Ba5Fe2V3O14 (P-3m1)

The starting structure is that of Ba5V5O14 (P-3m1), with the V on one of its sites replaced by Fe.

VASP relaxed the atoms and the lattice in PBE+U, with PBE PAW potentials (O, V_pv, Fe_pv, Ba_sv_GW), a 520 eV cutoff, Gaussian smearing of 0.05 eV, U = 3.25 eV on V d, U = 5.3 eV on Fe d and 5×5×2 k-points along the computed cell's own vectors. r2SCAN was run once at that geometry, with no U, from the same starting spins. The spins are collinear and spin–orbit coupling is left out, so no moment has an orbital part. An atom's moment is the part within a sphere round it, so the atoms' moments needn't add up to the cell's. In a test, such moments on V to Ni lay typically 0.2 to 0.4 μB from measured ordered moments. In a test, a search of spin orders like the one below ended with antiparallel spins for three in four known antiferromagnets, and with parallel ones for seven in eight ferromagnets.

Computing times, on virtual CPUs of a shared server
Method | k-points | Work | Runs | Total CPU time
PBE+U (VASP) | 5×5×2 | 1 cell of 24 atoms, relaxed | 7 | 4.3 h
r2SCAN (VASP) | 5×5×2 | 1 cell of 24 atoms, fixed geometry | 1 | 3.1 h
A total includes any relaxation, mostly from another method's geometry, and further runs for band edges, spin states, other properties or references, whose cells and meshes can differ.

A machine-learned potential finds that the relaxed structure, once disturbed, distorts and gains about 9 meV per atom or more. The PBE+U formation energy is against the pure elements, each relaxed by the same method but with no U on V or Fe. It includes the fitted corrections of Wang et al. (2021) that the Materials Project uses: −0.687 eV for each O, −1.700 eV for each V and −2.256 eV for each Fe. In a test on known compounds, such values lay typically 0.05 eV per atom from measured enthalpies, and over 0.18 in one case of ten. It doesn't show whether the crystal is stable against other compounds.

Property | Method and value
Net spin moment of the 24-atom cell | PBE+U gives 9.00 μB, r2SCAN gives 9.00 μB
Formation energy | PBE+U gives −2.667 eV/atom
Volume | PBE+U gives 14.84 Å³ per atom

In PBE+U the state given has antiparallel spins that don't cancel, and a gap at the computed k-points. Its spins started with sizes of 3 μB on V and 5 μB on Fe. The crystal was first relaxed from a start with parallel spins, and two other patterns of signs were then tried at that geometry. The lower lay 106 meV per atom of Fe or V below the first state, so it was relaxed in its turn and is the one given. The first had parallel spins, with a net moment of 13.00 μB for this cell. An order that wasn't tried may lie lower. The relaxation kept the symmetry of the atoms and their starting spins. Any distortions of under 0.02 Å were then averaged out.

The crystal is trigonal, P-3m1 (No. 164), with a = 5.861 Å, c = 11.975 Å. These and the sites are of the conventional cell, and the computed one has 24 atoms.

Element | Site | Position | Spin moment in PBE+U (μB) | Spin moment in r2SCAN (μB)
O | 6i | 0.1516, 0.3033, 0.1012 | 0.01 | 0.02
O | 6i | 0.3214, 0.1607, 0.2979 | 0.10 | 0.15
O | 2d | 1/3, 2/3, 0.4825 | 0.26 | 0.32
V | 1a | 0, 0, 0 | 0.90 | 0.64
V | 2c | 0, 0, 0.2129 | −0.83 | −0.69
Fe | 2d | 2/3, 1/3, 0.3681 | 4.14 | 3.85
Ba | 2d | 2/3, 1/3, 0.0809 | 0.00 | 0.00
Ba | 2d | 1/3, 2/3, 0.2723 | 0.00 | 0.00
Ba | 1b | 0, 0, 1/2 | 0.00 | −0.01